Relaxed structures: Ti2TaNbC3

In Ti2TaNbC3, every Ta atom was replaced by Cr, Mo or W. Each began in the structure of Ti2TaNbC3, and the atoms and the lattice relaxed within its symmetry.

Ti2TaNbC3 (Cm), relaxed in PBEsol (VASP):
{"group": "Cm", "cell": {"a": 10.106, "b": 3.093, "c": 5.332, "beta": 99.47}, "sites": [["C", "2a", 0.2503, 0, 0.7533], ["C", "2a", 0.2504, 0.5, 0.2476], ["C", "2a", 0.4997, 0.5, 0.9985], ["Nb", "2a", 0.1303, 0, 0.3665], ["Ta", "2a", 0.3693, 0.5, 0.6329], ["Ti", "2a", 0.1263, 0.5, 0.8889], ["Ti", "2a", 0.3738, 0, 0.1124]]}

Ti2NbCrC3 (Cm), held on the lattice of Ti2TaNbC3, spin-polarized, relaxed in PBEsol (VASP):
{"group": "Cm", "cell": {"a": 10.106, "b": 3.093, "c": 5.332, "beta": 99.47}, "sites": [["C", "2a", 0.2537, 0, 0.7482], ["C", "2a", 0.2571, 0.5, 0.2602], ["C", "2a", 0.4964, 0.5, 0.985], ["Cr", "2a", 0.3553, 0.5, 0.6481], ["Nb", "2a", 0.1345, 0, 0.3655], ["Ti", "2a", 0.1266, 0.5, 0.8857], ["Ti", "2a", 0.3764, 0, 0.1074]]}
